Relaxed structures: TeO2

Films of TeO2 with (010) faces were cut to different thicknesses. Each has the bulk's composition, and bare surfaces. The in-plane lattice was held at the bulk's, and all atoms relaxed.

TeO2 (P212121), relaxed in PBE (Quantum ESPRESSO):
{"group": "P2_12_12_1", "cell": {"a": 4.476, "b": 5.129, "c": 8.821}, "sites": [["O", "4a", 0.1632, 0.7601, 0.2823], ["O", "4a", 0.2168, 0.6412, 0.9596], ["Te", "4a", 0.117, 0.9577, 0.1035]]}

The (010) surface of TeO2 (P212121), 5.1 Å film, relaxed in PBE (Quantum ESPRESSO):
12
Lattice="8.8236 0 0 0 4.4767 0 0 0 17.6788" pbc="T T F"
Te 0.769 1.63 6.674
O 0.359 3.493 6.996
O 2.54 1.559 7.286
O 6.379 3.624 7.896
O 8.502 1.246 8.234
Te 7.922 3.846 8.816
Te 3.51 2.869 8.863
O 4.09 0.993 9.445
O 1.967 3.091 9.783
O 6.952 0.679 10.393
O 4.771 3.222 10.683
Te 5.181 0.609 11.004

The (010) surface of TeO2 (P212121), 7.7 Å film, relaxed in PBE (Quantum ESPRESSO):
18
Lattice="8.8236 0 0 0 4.4767 0 0 0 20.2344" pbc="T T F"
Te 0.708 1.661 6.696
O 0.238 3.506 6.986
O 2.419 1.585 7.444
O 6.136 3.684 7.784
O 8.35 1.259 8.196
Te 7.654 3.907 8.754
Te 3.605 2.795 9.001
O 4.033 0.979 9.569
O 1.994 3.017 9.993
O 6.829 0.779 10.241
O 4.791 3.217 10.666
Te 5.218 0.556 11.233
Te 1.17 1.669 11.48
O 0.474 3.498 12.038
O 2.687 1.446 12.451
O 6.404 3.824 12.79
O 8.585 1.268 13.248
Te 8.115 3.899 13.539

The (010) surface of TeO2 (P212121), 10.2 Å film, relaxed in PBE (Quantum ESPRESSO):
24
Lattice="8.8236 0 0 0 4.4767 0 0 0 22.7901" pbc="T T F"
Te 0.812 1.588 6.643
O 0.315 3.436 6.915
O 2.481 1.518 7.467
O 6.205 3.614 7.747
O 8.402 1.191 8.103
Te 7.749 3.825 8.67
Te 3.636 2.738 9.065
O 4.101 0.935 9.614
O 2.034 2.967 10.058
O 6.962 0.713 10.199
O 4.855 3.175 10.706
Te 5.391 0.493 11.235
Te 0.979 1.746 11.555
O 0.443 3.54 12.084
O 2.55 1.525 12.591
O 6.446 3.748 12.732
O 8.512 1.304 13.176
Te 8.047 3.977 13.725
Te 3.338 2.89 14.121
O 3.99 1.047 14.687
O 1.793 3.101 15.043
O 6.893 0.72 15.323
O 4.727 3.279 15.875
Te 5.224 0.65 16.147
